Crystal record: Mn8P2Sb5As (Cm)

This crystal was derived from Mn4PAs3 (Pm) by replacing 83.3% of the As by Sb in an ordered pattern.

The geometry is from PBEsol (420 eV cutoff) under symmetry constraints.

Computing times, on virtual CPUs of a shared AMD EPYC server
Method | k-points | One run
PBEsol | 7×7×7 | 5.1 min on 8 CPUs
r2SCAN | 7×7×7 | 3.6 min on 16 CPUs
PBEsol+DMFT (w2dynamics) | 6×6×6 | not given
One run is the wall time to compute the 16-atom cell from scratch, at fixed geometry with those k-points, plus any analysis of its bands, orbitals and charges, which differs between methods. DMFT's k-points and times are for primitive cells, which can have fewer atoms, and one run covers its bands and all the iterations of its loop.

The formation energy's elemental references include antiferromagnetic fcc Mn and orthorhombic P. The density of states is a broadened average over interpolated bands, and can be 20% or more from the value at the Fermi level itself. Bulk Mn8P2Sb5As was computed with parallel spins. At its relaxed geometry under PBEsol, the lower of two antiparallel starts ends about 50 meV per magnetic atom higher, and no other order was tried.

Property | PBEsol
Formation energy (eV/atom) | −0.119
Spin moment per atom (μB) | 0.93
Volume per atom (Å³) | 15.50
Density of states within 0.4 eV of E_F (states/eV per atom) | 0.67

It has no band gap in PBEsol, and the states at the Fermi level are mainly Mn d. Dynamical mean-field theory (PBEsol+DMFT in w2dynamics; U = 6 eV and J = 0.76 eV on Mn d; a static U of 2 eV on As p and 2 eV on P p and 2 eV on Sb p) describes the paramagnet at 600 K. Such results depend on U and J, and some true Mott insulators stay metals. The paramagnet is a bad metal, in which d electrons of Mn scatter too strongly to form quasiparticles, so it has no mass enhancement. It has unscreened d moments of up to 2.4 μB.

r2SCAN in a DFT program and the machine-learned potential MACE-MPA-0 relax the crystal into a higher symmetry, or very nearly so. Its PBEsol energy of mixing from Mn4PAs3 and Mn4PSb3 in the Pm structure is +28 meV/atom.

Monoclinic, Cm (No. 8), with a = 11.478 Å, b = 6.940 Å, c = 8.459 Å, β = 132.6°
P 2a (0.4435, 0, 0.199), 2a (0.9575, 0, 0.210)
Mn 4b (0.2583, 0.270, 0.006), 4b (0.0385, 0.262, 0.114), 2a (0.5588, 0, 0.631), 2a (0.0559, 0, 0.600), 2a (0.7092, 0, 0.450), 2a (0.2164, 0, 0.456)
Sb 4b (0.2628, 0.251, 0.715), 4b (0.3386, 1/4, 0.377), 2a (0.0513, 0, 0.894)
As 2a (0.5538, 0, 0.905)